Relaxed structures: Ag4CdGe2S7

In Ag4CdGe2S7, one S atom in 14 (site 6 of 7) was replaced by Cl, Br or Te. All runs used one cell of 28 atoms, in which the atoms and the lattice relaxed.

Ag4CdGe2S7 (Cc), relaxed in HSE06:
{"group": "Cc", "cell": {"a": 17.624, "b": 6.899, "c": 10.625, "beta": 93.61}, "sites": [["Ag", "4a", 0.0001, 0.1237, 0.9922], ["Ag", "4a", 0.0663, 0.3066, 0.3461], ["Ag", "4a", 0.2142, 0.3223, 0.0673], ["Ag", "4a", 0.2774, 0.1736, 0.4418], ["Cd", "4a", 0.4269, 0.1729, 0.155], ["Ge", "4a", 0.1387, 0.1781, 0.7018], ["Ge", "4a", 0.3486, 0.3266, 0.7767], ["S", "4a", 0.0462, 0.3216, 0.802], ["S", "4a", 0.1098, 0.1243, 0.1598], ["S", "4a", 0.1646, 0.3346, 0.5317], ["S", "4a", 0.2443, 0.1751, 0.8486], ["S", "4a", 0.3192, 0.3638, 0.2445], ["S", "4a", 0.389, 0.1808, 0.6074], ["S", "4a", 0.4396, 0.2979, 0.9296]]}

Ag4CdGe2S7 (Cc), relaxed in PBEsol:
{"group": "Cc", "cell": {"a": 17.467, "b": 6.775, "c": 10.38, "beta": 93.03}, "sites": [["Ag", "4a", 0.0668, 0.3082, 0.346], ["Ag", "4a", 0.2162, 0.3228, 0.0657], ["Ag", "4a", 0.277, 0.169, 0.4452], ["Ag", "4a", 0.4988, 0.376, 0.4949], ["Cd", "4a", 0.4274, 0.1725, 0.1565], ["Ge", "4a", 0.138, 0.1757, 0.7027], ["Ge", "4a", 0.3489, 0.3288, 0.7757], ["S", "4a", 0.0447, 0.3245, 0.8076], ["S", "4a", 0.1089, 0.1333, 0.1562], ["S", "4a", 0.1647, 0.3378, 0.5274], ["S", "4a", 0.2446, 0.1694, 0.8529], ["S", "4a", 0.3163, 0.3556, 0.2446], ["S", "4a", 0.3902, 0.182, 0.5998], ["S", "4a", 0.4426, 0.2998, 0.9292]]}

Ag4CdGe2S7 (Cc), relaxed in r2SCAN+rVV10:
{"group": "Cc", "cell": {"a": 17.467, "b": 6.751, "c": 10.556, "beta": 93.25}, "sites": [["Ag", "4a", 0.0696, 0.2906, 0.3468], ["Ag", "4a", 0.2214, 0.3058, 0.065], ["Ag", "4a", 0.2729, 0.168, 0.4496], ["Ag", "4a", 0.5, 0.3897, 0.4882], ["Cd", "4a", 0.4277, 0.1659, 0.158], ["Ge", "4a", 0.1371, 0.1829, 0.7021], ["Ge", "4a", 0.3488, 0.3301, 0.7748], ["S", "4a", 0.0455, 0.3277, 0.8075], ["S", "4a", 0.1092, 0.1248, 0.1541], ["S", "4a", 0.1625, 0.3504, 0.5333], ["S", "4a", 0.244, 0.1712, 0.8462], ["S", "4a", 0.318, 0.3534, 0.2493], ["S", "4a", 0.3898, 0.1905, 0.6013], ["S", "4a", 0.4387, 0.2831, 0.9284]]}

Cl substituting for S (site 6 of 7) in Ag4CdGe2S7 (Cc), 1 in 14, spin-polarized, relaxed in HSE06:
28
Lattice="-0.0429 -6.9649 0.1013 -8.8489 -3.5375 0.1803 0.7469 0.1586 -10.7001" pbc="T T T"
Ag 0.689 -5.917 -10.529
Ag -4.22 -7.885 -9.956
S -7.037 -4.706 -9.796
S -3.584 -5.518 -9.101
Ag -0.383 -2.026 -9.009
S -0.213 -4.593 -8.443
Ge -5.452 -4.429 -8.209
S -5.044 -2.209 -7.968
Ge -1.956 -5.601 -7.468
S -1.433 -0.727 -7.097
Cd -7.115 -8.299 -6.664
Ag -3.322 -2.098 -6.069
Cl -6.677 -5.892 -5.963
S -2.678 -4.554 -5.677
Ag -0.02 -0.796 -5.019
Ag -4.455 -5.796 -4.4
S -7.55 -9.196 -4.341
Ag -1.046 -4.872 -3.747
S -4.132 -8.258 -3.532
S -0.666 -2.329 -3.122
Ge -6.028 -9.287 -2.729
S -5.484 -4.45 -2.432
Ge -2.323 -1.263 -2.078
S -1.812 -6.126 -1.677
Cd -7.441 -5.78 -1.46
S -6.85 -8.241 -0.96
Ag -3.607 -4.636 -0.687
S -2.87 -2.263 -0.225

Cl substituting for S (site 6 of 7) in Ag4CdGe2S7 (Cc), 1 in 14, spin-polarized, relaxed in PBEsol:
28
Lattice="-0.0372 -6.814 0.087 -8.765 -3.4546 0.128 0.6887 0.1365 -10.4504" pbc="T T T"
Ag -8.049 -9.268 -10.185
Ag -4.207 -7.715 -9.759
S -7.03 -4.625 -9.583
S -3.574 -5.438 -8.988
Ag -0.423 -1.983 -8.838
S -0.194 -4.476 -8.343
Ge -5.431 -4.389 -7.956
S -4.995 -2.129 -7.804
Ge -1.937 -5.505 -7.362
S -1.424 -0.784 -6.916
Cd -7.072 -8.101 -6.583
Ag -3.383 -1.964 -5.92
Cl -6.658 -5.7 -5.811
S -2.703 -4.405 -5.595
Ag -0.06 -0.717 -4.873
Ag -4.37 -5.714 -4.367
S -7.571 -8.932 -4.277
Ag -1.166 -4.812 -3.705
S -4.1 -8.059 -3.522
S -0.654 -2.339 -3.105
Ge -5.998 -9.109 -2.702
S -5.423 -4.437 -2.444
Ge -2.294 -1.246 -2.039
S -1.756 -5.955 -1.602
Cd -7.404 -5.684 -1.461
S -6.798 -8.098 -0.883
Ag -3.618 -4.556 -0.738
S -2.86 -2.264 -0.183

Cl substituting for S (site 6 of 7) in Ag4CdGe2S7 (Cc), 1 in 14, spin-polarized, relaxed in r2SCAN:
28
Lattice="-0.0446 -6.8932 0.1194 -8.8064 -3.5041 0.178 0.7298 0.1856 -10.6635" pbc="T T T"
Ag -8.09 -9.34 -10.287
Ag -4.196 -7.754 -9.915
S -6.986 -4.654 -9.755
S -3.56 -5.426 -9.095
Ag -0.37 -1.946 -8.98
S -0.185 -4.494 -8.435
Ge -5.419 -4.361 -8.147
S -5.005 -2.128 -7.95
Ge -1.932 -5.495 -7.462
S -1.428 -0.693 -7.075
Cd -7.08 -8.178 -6.614
Ag -3.38 -1.903 -5.989
Cl -6.676 -5.778 -5.863
S -2.685 -4.406 -5.704
Ag -0.076 -0.769 -4.968
Ag -4.342 -5.766 -4.432
S -7.559 -9.074 -4.3
Ag -1.177 -4.909 -3.757
S -4.132 -8.16 -3.482
S -0.676 -2.362 -3.125
Ge -6.032 -9.219 -2.699
S -5.454 -4.455 -2.461
Ge -2.304 -1.277 -2.055
S -1.778 -6.071 -1.625
Cd -7.415 -5.756 -1.464
S -6.831 -8.199 -0.899
Ag -3.623 -4.617 -0.709
S -2.847 -2.274 -0.198

Cl substituting for S (site 6 of 7) in Ag4CdGe2S7 (Cc), 1 in 14, spin-polarized, relaxed in r2SCAN+rVV10:
28
Lattice="-0.0449 -6.8004 0.129 -8.7521 -3.4576 0.1968 0.7426 0.1986 -10.6316" pbc="T T T"
Ag -7.994 -9.244 -10.19
Ag -4.12 -7.644 -9.869
S -6.886 -4.637 -9.693
S -3.492 -5.329 -9.083
Ag -0.342 -1.857 -8.939
S -0.13 -4.401 -8.419
Ge -5.333 -4.305 -8.08
S -4.955 -2.061 -7.916
Ge -1.877 -5.383 -7.455
S -1.399 -0.663 -7.03
Cd -7.017 -8.058 -6.544
Ag -3.411 -1.721 -5.925
Cl -6.627 -5.639 -5.823
S -2.662 -4.252 -5.741
Ag -0.055 -0.736 -4.917
Ag -4.238 -5.698 -4.478
S -7.556 -8.868 -4.229
Ag -1.331 -4.898 -3.744
S -4.122 -8.038 -3.414
S -0.679 -2.37 -3.13
Ge -6.018 -9.115 -2.659
S -5.437 -4.448 -2.498
Ge -2.278 -1.285 -2.033
S -1.735 -5.999 -1.576
Cd -7.38 -5.719 -1.446
S -6.787 -8.134 -0.834
Ag -3.646 -4.585 -0.754
S -2.807 -2.289 -0.181

Br substituting for S (site 6 of 7) in Ag4CdGe2S7 (Cc), 1 in 14, spin-polarized, relaxed in HSE06:
28
Lattice="-0.0292 -6.977 0.095 -8.8672 -3.5257 0.185 0.7589 0.1501 -10.72" pbc="T T T"
Ag -8.132 -9.459 -10.4
Ag -4.214 -7.917 -9.968
S -7.045 -4.707 -9.829
S -3.563 -5.539 -9.143
Ag -0.36 -2.045 -9.011
S -0.195 -4.625 -8.485
Ge -5.442 -4.46 -8.245
S -5.046 -2.234 -7.978
Ge -1.944 -5.618 -7.505
S -1.439 -0.731 -7.114
Cd -7.126 -8.388 -6.701
Ag -3.329 -2.101 -6.074
Br -6.696 -5.837 -5.961
S -2.647 -4.555 -5.713
Ag -0.087 -0.756 -4.994
Ag -4.378 -5.791 -4.363
S -7.561 -9.18 -4.337
Ag -1.046 -4.865 -3.755
S -4.117 -8.271 -3.538
S -0.674 -2.325 -3.113
Ge -6.023 -9.289 -2.737
S -5.486 -4.438 -2.429
Ge -2.33 -1.26 -2.065
S -1.81 -6.13 -1.687
Cd -7.448 -5.773 -1.467
S -6.845 -8.236 -0.97
Ag -3.593 -4.623 -0.692
S -2.874 -2.253 -0.209

Br substituting for S (site 6 of 7) in Ag4CdGe2S7 (Cc), 1 in 14, spin-polarized, relaxed in PBEsol:
28
Lattice="-0.0192 -6.8221 0.091 -8.7638 -3.4357 0.1415 0.7032 0.1428 -10.496" pbc="T T T"
Ag -7.992 -9.241 -10.239
Ag -4.177 -7.754 -9.775
S -7.02 -4.605 -9.642
S -3.531 -5.453 -9.056
Ag -0.389 -1.997 -8.84
S -0.153 -4.494 -8.395
Ge -5.396 -4.403 -8.032
S -4.984 -2.142 -7.818
Ge -1.909 -5.503 -7.42
S -1.421 -0.769 -6.949
Cd -7.064 -8.185 -6.594
Ag -3.389 -1.914 -5.918
Br -6.645 -5.634 -5.809
S -2.666 -4.365 -5.669
Ag -0.12 -0.671 -4.857
Ag -4.236 -5.683 -4.325
S -7.586 -8.875 -4.247
Ag -1.242 -4.82 -3.712
S -4.074 -8.053 -3.515
S -0.664 -2.339 -3.111
Ge -5.984 -9.098 -2.703
S -5.412 -4.415 -2.448
Ge -2.291 -1.246 -2.025
S -1.74 -5.958 -1.596
Cd -7.394 -5.674 -1.472
S -6.765 -8.079 -0.881
Ag -3.602 -4.536 -0.746
S -2.839 -2.258 -0.162

Br substituting for S (site 6 of 7) in Ag4CdGe2S7 (Cc), 1 in 14, spin-polarized, relaxed in r2SCAN:
28
Lattice="-0.0257 -6.903 0.1203 -8.8113 -3.4845 0.195 0.7511 0.1873 -10.7037" pbc="T T T"
Ag -8.02 -9.323 -10.337
Ag -4.165 -7.792 -9.919
S -6.971 -4.643 -9.797
S -3.515 -5.436 -9.16
Ag -0.329 -1.97 -8.979
S -0.138 -4.522 -8.49
Ge -5.381 -4.386 -8.198
S -4.99 -2.147 -7.958
Ge -1.899 -5.499 -7.52
S -1.427 -0.685 -7.109
Cd -7.068 -8.268 -6.628
Ag -3.382 -1.867 -5.983
Br -6.659 -5.712 -5.877
S -2.635 -4.376 -5.771
Ag -0.154 -0.721 -4.946
Ag -4.217 -5.732 -4.392
S -7.575 -9.03 -4.272
Ag -1.24 -4.91 -3.758
S -4.11 -8.155 -3.477
S -0.686 -2.36 -3.122
Ge -6.019 -9.209 -2.698
S -5.448 -4.433 -2.462
Ge -2.305 -1.274 -2.04
S -1.76 -6.073 -1.62
Cd -7.409 -5.743 -1.463
S -6.802 -8.182 -0.895
Ag -3.605 -4.594 -0.722
S -2.835 -2.262 -0.177

Br substituting for S (site 6 of 7) in Ag4CdGe2S7 (Cc), 1 in 14, spin-polarized, relaxed in r2SCAN+rVV10:
28
Lattice="-0.0249 -6.8116 0.1266 -8.7671 -3.4374 0.212 0.7647 0.1954 -10.6622" pbc="T T T"
Ag -7.948 -9.231 -10.242
Ag -4.102 -7.684 -9.869
S -6.881 -4.62 -9.729
S -3.456 -5.344 -9.139
Ag -0.296 -1.894 -8.931
S -0.093 -4.441 -8.465
Ge -5.304 -4.331 -8.128
S -4.945 -2.084 -7.914
Ge -1.855 -5.399 -7.501
S -1.408 -0.669 -7.065
Cd -7.016 -8.159 -6.565
Ag -3.405 -1.725 -5.914
Br -6.639 -5.581 -5.841
S -2.611 -4.25 -5.781
Ag -0.154 -0.686 -4.897
Ag -4.162 -5.68 -4.454
S -7.559 -8.845 -4.211
Ag -1.326 -4.868 -3.744
S -4.1 -8.036 -3.413
S -0.683 -2.353 -3.114
Ge -6.001 -9.108 -2.659
S -5.425 -4.425 -2.491
Ge -2.284 -1.268 -2.015
S -1.724 -5.987 -1.585
Cd -7.371 -5.7 -1.444
S -6.768 -8.116 -0.839
Ag -3.62 -4.55 -0.757
S -2.8 -2.26 -0.155

Te substituting for S (site 6 of 7) in Ag4CdGe2S7 (Cc), 1 in 14, relaxed in HSE06:
28
Lattice="-0.0026 -6.9733 0.0264 -8.8595 -3.4896 0.0663 0.6586 0.0406 -10.6846" pbc="T T T"
Ag -4.294 -8.11 -10.036
S -7.196 -4.826 -9.919
S -3.752 -5.691 -9.1
Ag -0.547 -2.16 -8.945
S -0.313 -4.756 -8.593
Ge -5.63 -4.629 -8.347
S -5.137 -2.495 -7.994
Ge -2.021 -5.701 -7.511
S -1.574 -0.817 -7.057
Cd -7.182 -8.383 -6.957
Te -6.573 -5.736 -6.251
Ag -3.459 -2.219 -6.053
S -2.527 -4.573 -5.706
Ag 0.107 -0.771 -5.142
S -7.526 -9.044 -4.471
Ag -4.412 -5.777 -4.532
Ag -0.977 -4.829 -3.685
S -4.087 -8.234 -3.639
S -0.652 -2.254 -3.17
Ge -6 -9.25 -2.872
S -5.476 -4.4 -2.513
Ge -2.332 -1.246 -2.098
S -1.858 -6.11 -1.706
Cd -7.446 -5.744 -1.611
S -6.817 -8.198 -1.093
Ag -3.681 -4.644 -0.682
S -2.865 -2.282 -0.258
Ag -8.836 -9.58 0.078

Te substituting for S (site 6 of 7) in Ag4CdGe2S7 (Cc), 1 in 14, relaxed in PBEsol:
28
Lattice="0.0029 -6.8269 0.0354 -8.775 -3.4098 0.0242 0.5973 0.0539 -10.461" pbc="T T T"
Ag -4.282 -7.929 -9.861
S -7.232 -4.693 -9.745
S -3.76 -5.603 -8.984
Ag -0.574 -2.128 -8.733
S -0.323 -4.638 -8.483
Ge -5.624 -4.517 -8.19
S -5.073 -2.38 -7.842
Ge -2.033 -5.591 -7.381
Cd -7.159 -8.212 -6.875
S -1.58 -0.854 -6.878
Te -6.588 -5.598 -6.084
Ag -3.503 -2.145 -5.91
S -2.542 -4.437 -5.571
Ag 0.065 -0.664 -5.021
Ag -4.389 -5.672 -4.498
S -7.508 -8.792 -4.394
S -4.053 -8.013 -3.611
Ag -1.024 -4.757 -3.635
S -0.636 -2.234 -3.166
Ge -5.949 -9.063 -2.818
S -5.383 -4.365 -2.489
Ge -2.299 -1.204 -2.062
S -1.824 -5.911 -1.628
Cd -7.397 -5.622 -1.628
S -6.761 -8.026 -1.011
Ag -3.687 -4.524 -0.667
S -2.815 -2.25 -0.204
Ag -8.704 -9.368 0.002

Te substituting for S (site 6 of 7) in Ag4CdGe2S7 (Cc), 1 in 14, relaxed in r2SCAN:
28
Lattice="0.0007 -6.9062 0.0422 -8.8114 -3.4522 0.0613 0.6398 0.0641 -10.668" pbc="T T T"
Ag -4.248 -8.011 -10.025
S -7.179 -4.792 -9.897
S -3.738 -5.632 -9.1
Ag -0.564 -2.126 -8.884
S -0.291 -4.698 -8.62
Ge -5.612 -4.564 -8.328
S -5.101 -2.426 -7.998
Ge -2 -5.619 -7.518
S -1.589 -0.8 -7.024
Cd -7.154 -8.273 -6.937
Te -6.541 -5.632 -6.198
Ag -3.541 -2.098 -5.997
S -2.48 -4.43 -5.742
Ag 0.058 -0.693 -5.1
Ag -4.305 -5.692 -4.559
S -7.507 -8.895 -4.438
Ag -1.074 -4.865 -3.692
S -4.074 -8.115 -3.61
S -0.655 -2.266 -3.195
Ge -5.979 -9.162 -2.849
S -5.433 -4.381 -2.531
Ge -2.307 -1.248 -2.089
S -1.837 -6.044 -1.653
Cd -7.419 -5.701 -1.625
S -6.777 -8.134 -1.046
Ag -3.71 -4.616 -0.669
S -2.814 -2.291 -0.244
Ag -8.74 -9.514 0.072

Te substituting for S (site 6 of 7) in Ag4CdGe2S7 (Cc), 1 in 14, relaxed in r2SCAN+rVV10:
28
Lattice="0.0026 -6.821 0.0567 -8.7097 -3.4071 0.0843 0.6512 0.0856 -10.6719" pbc="T T T"
Ag -4.133 -7.931 -10.005
S -7.083 -4.789 -9.86
S -3.665 -5.555 -9.103
Ag -0.555 -2.101 -8.802
S -0.212 -4.651 -8.669
Ge -5.525 -4.502 -8.302
S -5.033 -2.359 -7.996
Ge -1.925 -5.519 -7.552
S -1.582 -0.77 -6.991
Cd -7.079 -8.173 -6.854
Te -6.398 -5.54 -6.142
Ag -3.606 -1.95 -5.938
S -2.314 -4.208 -5.841
Ag 0.083 -0.68 -5.093
Ag -4.092 -5.465 -4.584
S -7.484 -8.715 -4.363
Ag -1.277 -4.9 -3.701
S -4.051 -7.947 -3.557
S -0.664 -2.272 -3.226
Ge -5.927 -9.039 -2.818
S -5.375 -4.345 -2.551
Ge -2.277 -1.251 -2.084
S -1.799 -5.975 -1.589
Cd -7.359 -5.643 -1.614
S -6.684 -8.041 -0.991
Ag -3.726 -4.573 -0.661
S -2.728 -2.305 -0.235
Ag -8.565 -9.454 0.088
